Triclinic Cu2Au3Sn from first principles

Cu2Au3Sn was modelled from Au5Sn (R32) by replacing 40% of the Au by Cu in an ordered pattern.

Method
Structure relaxed by r2SCAN in the program VASP. Relaxed separately: PBEsol (VASP), the machine-learned potential PET-OMAD-S and LDA (our DFT code).

Computing times, on virtual CPUs of a shared AMD EPYC server
Method | k-points | One run
r2SCAN (VASP) | 9×9×9 | not given
PBEsol (VASP) | 9×9×9 | not given
LDA (our DFT code) | 9×9×9 | 2.5 min on 1 CPU
PET-OMAD-S | n/a | under 1 s on 1 CPU
One run is the wall time to compute the 6-atom cell from scratch, at fixed geometry with those k-points, plus any analysis of its bands, orbitals and charges, which differs between methods.

The cell's proportions changed by 25% as it relaxed. The relaxed crystal lies within 0.1 Å of the higher symmetry Cm. In a test of crystals so near a higher symmetry, about one in twenty had stopped over 1 meV per atom short of its minimum. Optical values are for the mean permittivity over polarisations, from direct transitions, broadened by 0.1 eV or more, and lack excitons, local fields and phonons. They have a k-mesh of their own (14×14×14), which can leave them a few per cent off. Free electrons have Gaussian fillings of 0.2 eV here, and an assumed damping of 0.1 eV. In tests on known metals, the reflectance of orange or red light was typically 5 points off, but up to 30 in coloured ones such as copper and gold. In tests on known crystals, the index and extinction at 193 nm were typically 0.1 off, and at times 0.6. The density of states is a broadened average over interpolated bands, and can be 20% or more from the value at the Fermi level itself.

Properties
Property | r2SCAN | PBEsol | PET-OMAD-S | LDA
Formation energy (eV/atom) | −0.002 | −0.040 | −0.034 | −0.031
Volume per atom (Å³) | 16.67 | 16.23 | 16.20 | 15.75
Reflectance at 589 nm (%) | 68.8 | 67.5 | n/a | n/a
Refractive index at 589 nm | 1.92 | 1.98 | n/a | n/a
Extinction coefficient at 193 nm | 1.74 | 1.80 | n/a | n/a
Bulk modulus (GPa) | n/a | n/a | 122 | n/a
Density of states within 0.4 eV of E_F (states/eV per atom) | 0.30 | 0.32 | n/a | 0.32

It has no band gap in r2SCAN. The hybrid HISS in our DFT code has no result, as it relaxes the crystal to another structure.

Stability
At 0 K, PET-OMAD-S finds no imaginary vibration in a supercell of 48 atoms.

Structure
The crystal is triclinic (P1). Its primitive cell in extended XYZ format, in Å:
6
Lattice="2.6898 1.393 4.144 -2.7853 1.4485 4.1814 -0.0012 -2.9587 4.194" pbc="T T T"
Sn -0.264 -0.331 6.579
Cu 0.382 -0.02 2.085
Cu 0.398 -1.503 4.184
Au -0.315 0.188 10.12
Au 1.151 1.07 4.429
Au -1.594 0.303 3.902